V3Co2 (C2/c)

This crystal was modelled from Mn3Co2 (C2/c) by replacing Mn by V.

How was it computed?
We optimised the atoms and lattice with plane-wave r2SCAN in our DFT code, keeping the symmetry. We then ran the hybrid HSE06 (our DFT code) on the result. For comparison we relaxed it with PBEsol (our DFT code) and the machine-learned potential MACE-MPA-0.

Computing times, on virtual CPUs of a shared AMD EPYC server
Method | k-points | One run
r2SCAN (our DFT code) | 8×8×5 | 1.7 min on 1 CPU
r2SCAN (GPAW) | 8×8×5 | not given
PBEsol (our DFT code) | 8×8×5 | 62 s on 1 CPU
r2SCAN (our DFT code, second run) | 8×8×5 | 68 s on 1 CPU
HSE06 (our DFT code) | 8×8×5 | 98 s on 8 CPUs
HSEsol (our DFT code) | 8×8×5 | 78 s on 8 CPUs
MACE-MPA-0 | n/a | under 1 s on 1 CPU
One run is the wall time to compute the 10-atom cell from scratch, at fixed geometry with those k-points, plus any analysis of its bands, orbitals and charges, which differs between methods.

The properties listed below are for a state with no moment on Co. HSE06 tends to make a metal's bands too wide and its moments too large, so a GGA is often nearer to measurement. The density of states is a broadened average over interpolated bands, and can be 20% or more from the value at the Fermi level itself.

Where are the atoms?
Monoclinic, C2/c (No. 15), with a = 8.810 Å, b = 4.418 Å, c = 6.543 Å, β = 110.6°
V 4e (0, 0.219, 1/4), 8f (0.319, 0.323, 0.344)
Co 8f (0.395, 0.171, 0.051)

What is known of its stability?
At 0 K, PBEsol finds it unstable against strain. In r2SCAN it is unstable against its elements.

What does the calculation predict?
Method | Formation energy (eV/atom) | Volume per atom (Å³) | Density of states at E_F (states/eV per atom) | Highest phonon at Γ (cm⁻¹)
r2SCAN | 0.063 | 11.92 | 1.14 | n/a
HSE06 | n/a | n/a | 0.66 | n/a
PBEsol | −0.056 | 11.72 | 1.28 | 305
MACE-MPA-0 | −0.035 | 12.07 | n/a | 194

It has no band gap in r2SCAN, and the states at the Fermi level are mainly V d and Co d. It has none in HSE06 or HSEsol either.